Relaxed structures: Cd3Zn2Se2Te3

Shear strain was applied to Cd3Zn2Se2Te3 between [1-100] and [0001]. The strain is the decrease of the right angle between them, in hundredths of a radian. Indices refer to the conventional cell of the ordered crystal (R3m). Only the atoms relaxed in the strained cells.

Cd3Zn2Se2Te3 (R3m), relaxed in r2SCAN (VASP):
{"group": "R3m", "cell": {"a": 4.389, "c": 53.865}, "sites": [["Cd", "3a", 0, 0, 0.1984], ["Cd", "3a", 0, 0, 0.4024], ["Cd", "3a", 0, 0, 0.5972], ["Se", "3a", 0, 0, 0.2477], ["Se", "3a", 0, 0, 0.8493], ["Te", "3a", 0, 0, 0.0479], ["Te", "3a", 0, 0, 0.4547], ["Te", "3a", 0, 0, 0.6498], ["Zn", "3a", 0, 0, 0.8038], ["Zn", "3a", 0, 0, 0.9989]]}

Cd3Zn2Se2Te3 (R3m), relaxed in PBEsol (VASP):
{"group": "R3m", "cell": {"a": 4.354, "c": 53.418}, "sites": [["Cd", "3a", 0, 0, 0.1985], ["Cd", "3a", 0, 0, 0.4024], ["Cd", "3a", 0, 0, 0.5972], ["Se", "3a", 0, 0, 0.2478], ["Se", "3a", 0, 0, 0.8493], ["Te", "3a", 0, 0, 0.0479], ["Te", "3a", 0, 0, 0.4546], ["Te", "3a", 0, 0, 0.6498], ["Zn", "3a", 0, 0, 0.8036], ["Zn", "3a", 0, 0, 0.9988]]}

Cd3Zn2Se2Te3 (R3m), +2.25% shear strain between [1-100] and [0001], relaxed in r2SCAN (VASP):
{"group": "Cm", "cell": {"a": 7.602, "b": 4.389, "c": 18.078, "beta": 96.77}, "sites": [["Cd", "2a", 0.0955, 0.5, 0.7915], ["Cd", "2a", 0.1944, 0, 0.5952], ["Cd", "2a", 0.4, 0, 0.2072], ["Se", "2a", 0.2481, 0, 0.7431], ["Se", "2a", 0.3475, 0.5, 0.5479], ["Te", "2a", 0.0482, 0, 0.1436], ["Te", "2a", 0.1524, 0.5, 0.9494], ["Te", "2a", 0.4583, 0, 0.3641], ["Zn", "2a", 0.3059, 0.5, 0.4114], ["Zn", "2a", 0.4998, 0.5, 0.9966]]}

Cd3Zn2Se2Te3 (R3m), +2.25% shear strain between [1-100] and [0001], relaxed in PBEsol (VASP):
{"group": "Cm", "cell": {"a": 7.542, "b": 4.354, "c": 17.928, "beta": 96.77}, "sites": [["Cd", "2a", 0.096, 0.5, 0.7917], ["Cd", "2a", 0.1957, 0, 0.5954], ["Cd", "2a", 0.4006, 0, 0.2072], ["Se", "2a", 0.2486, 0, 0.7435], ["Se", "2a", 0.3486, 0.5, 0.548], ["Te", "2a", 0.0488, 0, 0.1436], ["Te", "2a", 0.1516, 0.5, 0.9495], ["Te", "2a", 0.457, 0, 0.3638], ["Zn", "2a", 0.3043, 0.5, 0.4109], ["Zn", "2a", 0.4987, 0.5, 0.9963]]}

Cd3Zn2Se2Te3 (R3m), +4.5% shear strain between [1-100] and [0001], relaxed in r2SCAN (VASP):
{"group": "Cm", "cell": {"a": 7.604, "b": 4.389, "c": 18.024, "beta": 95.5}, "sites": [["Cd", "2a", 0.0936, 0.5, 0.7916], ["Cd", "2a", 0.1914, 0, 0.5953], ["Cd", "2a", 0.3977, 0, 0.2073], ["Se", "2a", 0.2483, 0, 0.7431], ["Se", "2a", 0.3466, 0.5, 0.5479], ["Te", "2a", 0.0487, 0, 0.1436], ["Te", "2a", 0.1547, 0.5, 0.9494], ["Te", "2a", 0.4612, 0, 0.364], ["Zn", "2a", 0.0004, 0, 0.9966], ["Zn", "2a", 0.3074, 0.5, 0.4113]]}

Cd3Zn2Se2Te3 (R3m), +4.5% shear strain between [1-100] and [0001], relaxed in PBEsol (VASP):
{"group": "Cm", "cell": {"a": 7.544, "b": 4.354, "c": 17.875, "beta": 95.5}, "sites": [["Cd", "2a", 0.0945, 0.5, 0.7917], ["Cd", "2a", 0.1923, 0, 0.5955], ["Cd", "2a", 0.3991, 0, 0.2072], ["Se", "2a", 0.2492, 0, 0.7435], ["Se", "2a", 0.3473, 0.5, 0.5481], ["Te", "2a", 0.05, 0, 0.1436], ["Te", "2a", 0.1537, 0.5, 0.9494], ["Te", "2a", 0.4595, 0, 0.3638], ["Zn", "2a", 0.3052, 0.5, 0.4109], ["Zn", "2a", 0.499, 0.5, 0.9963]]}

Cd3Zn2Se2Te3 (R3m), +6.75% shear strain between [1-100] and [0001], relaxed in r2SCAN (VASP):
{"group": "Cm", "cell": {"a": 7.606, "b": 4.389, "c": 17.973, "beta": 94.22}, "sites": [["Cd", "2a", 0.0928, 0.5, 0.7916], ["Cd", "2a", 0.1879, 0, 0.5955], ["Cd", "2a", 0.3958, 0, 0.2074], ["Se", "2a", 0.2494, 0, 0.7432], ["Se", "2a", 0.3451, 0.5, 0.5481], ["Te", "2a", 0.0495, 0, 0.1435], ["Te", "2a", 0.1572, 0.5, 0.9492], ["Te", "2a", 0.4633, 0, 0.364], ["Zn", "2a", 0.0012, 0, 0.9963], ["Zn", "2a", 0.3078, 0.5, 0.4113]]}

Cd3Zn2Se2Te3 (R3m), +6.75% shear strain between [1-100] and [0001], relaxed in PBEsol (VASP):
{"group": "Cm", "cell": {"a": 7.546, "b": 4.354, "c": 17.824, "beta": 94.23}, "sites": [["Cd", "2a", 0.0925, 0.5, 0.7917], ["Cd", "2a", 0.1886, 0, 0.5956], ["Cd", "2a", 0.398, 0, 0.2073], ["Se", "2a", 0.2492, 0, 0.7434], ["Se", "2a", 0.3457, 0.5, 0.5482], ["Te", "2a", 0.0515, 0, 0.1436], ["Te", "2a", 0.156, 0.5, 0.9493], ["Te", "2a", 0.4624, 0, 0.3637], ["Zn", "2a", 0.3064, 0.5, 0.4109], ["Zn", "2a", 0.4996, 0.5, 0.9963]]}
